Mn2Te3O9 (P63/m)

The starting structure is that of Fe2Se3O9 (P63/m), with Fe replaced by Mn, and Se replaced by Te.

Method
VASP relaxed the atoms and the lattice in PBE+U, with PBE PAW potentials (O, Mn_pv, Te), a 520 eV cutoff, Gaussian smearing of 0.05 eV, U = 3.9 eV on Mn d and 3×3×3 k-points along the computed cell's own vectors. r2SCAN was run once at that geometry, with no U, from the same starting spins. The spins are collinear and spin–orbit coupling is left out, so no moment has an orbital part. An atom's moment is the part within a sphere round it, so the atoms' moments needn't add up to the cell's. In a test, such moments on V to Ni lay typically 0.2 to 0.4 μB from measured ordered moments. In a test, a search of spin orders like the one below ended with antiparallel spins for three in four known antiferromagnets, and with parallel ones for seven in eight ferromagnets.

Computing times, on virtual CPUs of a shared Intel Xeon server
Method | k-points | Work | Runs | Total CPU time
PBE+U (VASP) | 3×3×3 | 1 cell of 28 atoms, relaxed | 6 | 2.8 h
r2SCAN (VASP) | 3×3×3 | 1 cell of 28 atoms, fixed geometry | 1 | 50 min
A total includes any relaxation, mostly from another method's geometry, and further runs for band edges, spin states, other properties or references, whose cells and meshes can differ.

A machine-learned potential finds that the relaxed structure, once disturbed, distorts and gains about 23 meV per atom or more. In a metal, r2SCAN tends to overstate moments. The PBE+U formation energy is against the pure elements, each relaxed by the same method but with no U on Mn. It includes the fitted corrections of Wang et al. (2021) that the Materials Project uses: −0.687 eV for each O and −1.668 eV for each Mn. In a test on known compounds, such values lay typically 0.05 eV per atom from measured enthalpies, and over 0.18 in one case of ten. It doesn't show whether the crystal is stable against other compounds.

Structure
The crystal is hexagonal (P63/m). Its 28-atom cell in JSON:
{"lattice_angstrom": [[8.4534, 0.0, 0.0], [-4.2267, 7.3208, 0.0], [0.0, 0.0, 7.6796]], "species": ["O", "O", "O", "O", "O", "O", "O", "O", "O", "O", "O", "O", "O", "O", "O", "O", "O", "O", "Mn", "Mn", "Mn", "Mn", "Te", "Te", "Te", "Te", "Te", "Te"], "fractional": [[0.2418, 0.4258, 0.0592], [0.816, 0.2418, 0.5592], [0.5742, 0.816, 0.0592], [0.7582, 0.5742, 0.5592], [0.184, 0.7582, 0.0592], [0.4258, 0.184, 0.5592], [0.7582, 0.5742, 0.9408], [0.184, 0.7582, 0.4408], [0.4258, 0.184, 0.9408], [0.2418, 0.4258, 0.4408], [0.816, 0.2418, 0.9408], [0.5742, 0.816, 0.4408], [0.8728, 0.4658, 0.25], [0.407, 0.8728, 0.75], [0.5342, 0.407, 0.25], [0.1272, 0.5342, 0.75], [0.593, 0.1272, 0.25], [0.4658, 0.593, 0.75], [0.3333, 0.6667, 0.9445], [0.6667, 0.3333, 0.4445], [0.6667, 0.3333, 0.0555], [0.3333, 0.6667, 0.5555], [0.2752, 0.3066, 0.25], [0.9686, 0.2752, 0.75], [0.6934, 0.9686, 0.25], [0.7248, 0.6934, 0.75], [0.0314, 0.7248, 0.25], [0.3066, 0.0314, 0.75]]}

Spin moments in μB, in the same order of atoms:
PBE+U: −0.05 −0.05 −0.05 −0.05 −0.05 −0.05 −0.05 −0.05 −0.05 −0.05 −0.05 −0.05 −0.06 −0.06 −0.06 −0.06 −0.06 −0.06 4.08 4.08 4.08 4.08 0.03 0.03 0.03 0.03 0.03 0.03
r2SCAN: −0.01 −0.01 −0.01 −0.01 −0.01 −0.01 −0.01 −0.01 −0.01 −0.01 −0.01 −0.01 −0.02 −0.02 −0.02 −0.02 −0.02 −0.02 3.85 3.85 3.85 3.85 0.04 0.04 0.04 0.04 0.04 0.04

Results
Net spin moment of the 28-atom cell: PBE+U gives 16.00 μB, r2SCAN gives 16.00 μB
Formation energy: PBE+U gives −1.603 eV/atom
Volume: PBE+U gives 16.97 Å³ per atom

In PBE+U the state given has parallel spins, and no gap or one of under 0.1 eV. Its spins started with sizes of 5 μB on Mn. The crystal was first relaxed from a start with parallel spins, and two other patterns of signs were then tried at that geometry. The first state is the one given. The nearest other had antiparallel spins that cancel, and lay 23 meV per atom of Mn above it. An order that wasn't tried may lie lower. The relaxation kept the symmetry of the atoms and their starting spins. Any distortions of under 0.02 Å were then averaged out.